Relaxed structures: Sc2InAl2N5

The amount of Mg in Sc2InAl2N5 was varied, by putting it in place of one Sc atom in cells of 30 and 20 atoms. In each cell the atoms and the lattice relaxed.

Sc2InAl2N5 (R-3m), relaxed in PBEsol (VASP):
{"group": "R-3m", "cell": {"a": 3.089, "c": 37.546}, "sites": [["Al", "6c", 0, 0, 0.1975], ["In", "3a", 0, 0, 0], ["N", "3b", 0, 0, 0.5], ["N", "6c", 0, 0, 0.106], ["N", "6c", 0, 0, 0.296], ["Sc", "6c", 0, 0, 0.4045]]}

Mg substituting for Sc in Sc2InAl2N5 (R-3m), 16.7% Mg, relaxed in PBEsol (VASP):
30
Lattice="-4.6201 2.6683 0.0013 -0.0008 5.3352 -0.0013 -1.5345 -0.886 -12.5127" pbc="T T T"
N -4.616 2.671 -11.1
N -1.536 2.67 -11.102
N -3.076 5.338 -11.098
Sc -1.534 0.893 -9.841
Sc -3.075 3.56 -9.844
Sc -4.616 6.229 -9.844
N -3.072 1.781 -8.526
N -4.616 4.449 -8.525
N -1.535 4.452 -8.527
Al -4.611 2.667 -7.396
Al -1.537 2.676 -7.398
Al -3.083 5.334 -7.398
N -1.532 0.894 -6.257
N -3.072 3.562 -6.277
N -4.613 6.23 -6.277
Al -3.075 1.773 -5.071
Al -4.63 4.441 -5.07
Al -1.543 4.454 -5.072
N -4.609 2.661 -4.004
N -1.541 2.681 -4.006
N -3.093 5.329 -4.006
Mg -1.541 0.889 -2.677
Sc -3.081 3.556 -2.676
Sc -4.622 6.225 -2.676
N -3.08 1.779 -1.392
N -4.619 4.447 -1.393
N -1.54 4.446 -1.394
In -0.005 0.003 -0.024
In -1.54 2.662 -0.024
In -3.076 5.339 -0.024

Mg substituting for Sc in Sc2InAl2N5 (R-3m), 25% Mg, spin-polarized, relaxed in PBEsol (VASP):
20
Lattice="1.5399 -2.6672 0 -3.0798 0 0 0 -1.7781 -24.9957" pbc="T T T"
In 0 -1.778 -24.98
N 0 -3.556 -23.582
Sc -1.54 -2.667 -22.296
N 0 -1.778 -21.016
Al 0 -3.556 -19.847
N -1.54 -2.667 -18.789
Al 0 -1.778 -17.5
N 0 -3.556 -16.548
Mg -1.54 -2.667 -15.209
N 0 -1.778 -13.887
In 0 -3.556 -12.559
N -1.54 -2.667 -11.088
Sc 0 -1.778 -9.858
N -1.54 -0.889 -8.51
Al -1.54 -2.667 -7.419
N 0 -1.778 -6.24
Al -1.54 -0.889 -5.1
N -1.54 -2.667 -3.972
Sc 0 -1.778 -2.663
N -1.54 -0.889 -1.394
